Sr3HfZr2Se9 (P4/mmm)

This crystal was derived from Ba3HfTi2O9 (P4mm; itself made from BaTiO3 by substitution) by replacing Ti by Zr, then replacing Ba by Sr, then replacing O by Se.

Method
PBE: plane-wave DFT (VASP), gave the structure
PBE0@PBE: hybrid DFT (GPAW), at the PBE geometry
SevenNet-l3i5: machine-learned potential, relaxed for itself

Computing times, on virtual CPUs of a shared server
Method | k-points | One run
PBE (VASP) | 5×5×2 | not given
SCAN (VASP) | 5×5×2 | not given
PBE0@PBE (GPAW) | 3×3×1 | 2.6 min on 6 CPUs
SevenNet-l3i5 | n/a | under 1 s on 1 CPU
One run is the wall time to compute the 15-atom cell from scratch, at fixed geometry with those k-points, plus any analysis of its bands, orbitals and charges, which differs between methods.

A machine-learned potential finds that this structure, once disturbed, distorts and gains at least 90 meV per atom. The PBE0@PBE k-mesh misses a band edge, which was reached by a step of 0.39 eV along the PBE bands.

Structure
{"space_group": "P4/mmm (No. 123)", "abc_angstrom": [5.236, 5.236, 15.705], "angles": [90, 90, 90], "sites": [["Se", "4i", 0, 0.5, 0.1671], ["Se", "1a", 0, 0, 0], ["Se", "2g", 0, 0, 0.3345], ["Se", "2e", 0, 0.5, 0.5], ["Zr", "2g", 0, 0, 0.1672], ["Sr", "1c", 0.5, 0.5, 0], ["Sr", "2h", 0.5, 0.5, 0.3347], ["Hf", "1b", 0, 0, 0.5]]}

Hf has 6 Se at 2.60 to 2.62 Å; Zr has 6 Se at 2.62 to 2.63 Å.

Stability
At 0 K, SevenNet-l3i5 finds it unstable, with imaginary vibration at the zone centre (down to 60i cm⁻¹).

Properties
Property | PBE | PBE0@PBE | SevenNet-l3i5
Band gap (eV) | 0.08 | 1.61 | n/a
Formation energy (eV/atom) | −1.426 | n/a | −1.427
Volume per atom (Å³) | 28.70 | n/a | 28.86